Relaxed structures: MgGeN2

One point defect at a time was put into strained MgGeN2: Ge-on-Mg antisite; Ge interstitial; O interstitial. The perfect cell has 36 atoms. Its lattice was held, and the atoms relaxed.

A neutral Ge-on-Mg antisite in MgGeN2 (P3m1), under +1.6% of biaxial strain in the (0001) plane (on the ordered crystal's own axes), 36-atom cell, relaxed in PBEsol (VASP):
{"group": "R3m", "cell": {"a": 9.781, "c": 15.983}, "sites": [["Ge", "3a", 0, 0, 0.7714], ["Ge", "9b", 0.22, 0.11, 0.2864], ["Ge", "9b", 0.2201, 0.4402, 0.6171], ["Ge", "9b", 0.2209, 0.1104, 0.6173], ["Mg", "3a", 0, 0, 0.106], ["Mg", "3a", 0, 0, 0.4414], ["Mg", "18c", 0.0009, 0.331, 0.1081], ["N", "3a", 0, 0, 0.2411], ["N", "3a", 0, 0, 0.5765], ["N", "3a", 0, 0, 0.8973], ["N", "9b", 0.2076, 0.1038, 0.7341], ["N", "9b", 0.2213, 0.1107, 0.3976], ["N", "9b", 0.2222, 0.4444, 0.728], ["N", "18c", 0.0039, 0.334, 0.2427]]}

A neutral Ge interstitial in MgGeN2 (P3m1), under +1.6% of biaxial strain in the (0001) plane (on the ordered crystal's own axes), 36-atom cell, relaxed in PBEsol (VASP):
37
Lattice="0 -5.6472 -5.3275 4.8906 -2.8236 5.3275 -4.8906 -2.8236 5.3275" pbc="T T T"
Ge 0.042 -5.635 -2.587
N 0.061 -5.62 -0.82
Mg 0.054 -7.481 -0.065
Mg -1.541 -4.637 -0.077
Mg -0.023 -1.677 -0.15
Mg -2.931 -7.655 -0.019
Mg 3.044 -7.559 -0.02
Mg 1.511 -4.53 -0.046
N 0.038 -1.847 1.998
N 3.221 -7.566 2.064
N -3.167 -7.501 2.092
N 0.006 -7.527 2.14
N -1.592 -4.703 2.061
N 1.556 -4.739 2.112
Ge 3.26 -5.742 2.75
Ge -3.281 -5.632 2.687
Ge -1.569 -2.786 2.71
Ge 1.644 -2.772 2.747
Ge 1.747 -8.516 2.791
Ge -0.01 -5.689 2.844
Ge -1.652 -8.371 2.854
N 1.9 -8.573 4.541
N 3.309 -5.58 4.511
N -3.318 -5.488 4.457
N -1.438 -2.854 4.461
N 1.58 -2.877 4.512
N 0.033 -10.938 4.704
N -1.659 -8.336 4.683
N -0.019 -5.727 4.669
Mg 0.147 -8.936 5.149
Mg 1.641 -4.732 5.256
Mg -1.705 -4.588 5.272
Ge -0.899 -6.809 5.956
N -0.019 -8.257 7.04
N 1.778 -4.612 7.366
N -1.758 -4.446 7.472
Ge 0.01 -5.537 8.165

A neutral O interstitial in MgGeN2 (P3m1), under +1.6% of biaxial strain in the (0001) plane (on the ordered crystal's own axes), 36-atom cell, relaxed in PBEsol (VASP):
37
Lattice="0 -5.6472 -5.3275 4.8906 -2.8236 5.3275 -4.8906 -2.8236 5.3275" pbc="T T T"
Ge 0.025 -5.694 -2.532
N 0.01 -5.697 -0.772
Mg -3.23 -7.563 -0.058
Mg 3.276 -7.555 -0.108
Mg -1.611 -4.729 -0.085
Mg 1.627 -4.722 -0.079
Mg 0.014 -1.929 -0.079
Mg -0.006 -7.572 -0.048
N -3.225 -7.592 2.061
N 0.055 -7.506 2.087
N 3.289 -7.547 2.061
N 1.545 -4.797 2.072
N -1.642 -4.747 2.058
N -0.092 -1.962 2.072
Ge -3.272 -5.688 2.74
Ge 1.685 -8.473 2.81
Ge -1.529 -8.396 2.837
Ge -0.003 -5.706 2.795
Ge 3.262 -5.653 2.795
Ge 1.37 -3.008 2.836
Ge -1.653 -2.848 2.795
N -3.291 -5.699 4.484
N -1.619 -8.476 4.596
N 1.641 -8.499 4.572
N 0.005 -5.676 4.555
N 3.252 -5.665 4.556
N -1.623 -2.856 4.555
N 1.637 -2.854 4.557
Mg -1.649 -4.751 5.148
Mg 0.016 -7.539 5.27
Mg 1.62 -4.742 5.28
O -2.307 -5.131 6.981
N -1.093 -4.43 7.323
N -0.007 -7.519 7.388
N 1.708 -4.722 7.415
Ge 0.145 -5.648 8.164
N 0.031 -5.686 9.923
